Relaxed structures: Ni3Si

A uniaxial stress strained Ni3Si along [110]. Positive strain is tensile. The atoms and the rest of the lattice relaxed, so that the only stress is the imposed one.

Ni3Si (Pm-3m), -0.8% uniaxial strain along [110], relaxed in PBEsol (our DFT code):
{"group": "Cmmm", "cell": {"a": 4.855, "b": 4.898, "c": 3.474}, "sites": [["Ni", "2b", 0, 0.5, 0], ["Ni", "4f", 0.25, 0.25, 0.5], ["Si", "2a", 0, 0, 0]]}

Ni3Si (Pm-3m), -0.8% uniaxial strain along [110], relaxed in PBE (VASP):
{"group": "Cmmm", "cell": {"a": 4.917, "b": 4.961, "c": 3.518}, "sites": [["Ni", "2b", 0, 0.5, 0], ["Ni", "4f", 0.25, 0.25, 0.5], ["Si", "2a", 0, 0, 0]]}

Ni3Si (Pm-3m), -1.6% uniaxial strain along [110], relaxed in PBEsol (our DFT code):
{"group": "Cmmm", "cell": {"a": 4.816, "b": 4.901, "c": 3.487}, "sites": [["Ni", "2b", 0, 0.5, 0], ["Ni", "4f", 0.25, 0.25, 0.5], ["Si", "2a", 0, 0, 0]]}

Ni3Si (Pm-3m), -1.6% uniaxial strain along [110], relaxed in PBE (VASP):
{"group": "Cmmm", "cell": {"a": 4.878, "b": 4.964, "c": 3.531}, "sites": [["Ni", "2b", 0, 0.5, 0], ["Ni", "4f", 0.25, 0.25, 0.5], ["Si", "2a", 0, 0, 0]]}

Ni3Si (Pm-3m), -2.4% uniaxial strain along [110], relaxed in PBEsol (our DFT code):
{"group": "Cmmm", "cell": {"a": 4.777, "b": 4.905, "c": 3.499}, "sites": [["Ni", "2b", 0, 0.5, 0], ["Ni", "4f", 0.25, 0.25, 0.5], ["Si", "2a", 0, 0, 0]]}

Ni3Si (Pm-3m), -2.4% uniaxial strain along [110], relaxed in PBE (VASP):
{"group": "Cmmm", "cell": {"a": 4.838, "b": 4.968, "c": 3.544}, "sites": [["Ni", "2b", 0, 0.5, 0], ["Ni", "4f", 0.25, 0.25, 0.5], ["Si", "2a", 0, 0, 0]]}

Ni3Si (Pm-3m), -2.4% uniaxial strain along [110], relaxed in r2SCAN (our DFT code):
{"group": "Cmmm", "cell": {"a": 4.782, "b": 4.908, "c": 3.504}, "sites": [["Ni", "2b", 0, 0.5, 0], ["Ni", "4f", 0.25, 0.25, 0.5], ["Si", "2a", 0, 0, 0]]}

Ni3Si (Pm-3m), -2.4% uniaxial strain along [110], other dimensions held, relaxed in PBEsol (our DFT code):
{"group": "Cmmm", "cell": {"a": 4.777, "b": 4.895, "c": 3.461}, "sites": [["Ni", "2b", 0, 0.5, 0], ["Ni", "4f", 0.25, 0.25, 0.5], ["Si", "2a", 0, 0, 0]]}

Ni3Si (Pm-3m), -2.4% uniaxial strain along [110], other dimensions held, relaxed in PBE (VASP):
{"group": "Cmmm", "cell": {"a": 4.838, "b": 4.957, "c": 3.505}, "sites": [["Ni", "2b", 0, 0.5, 0], ["Ni", "4f", 0.25, 0.25, 0.5], ["Si", "2a", 0, 0, 0]]}
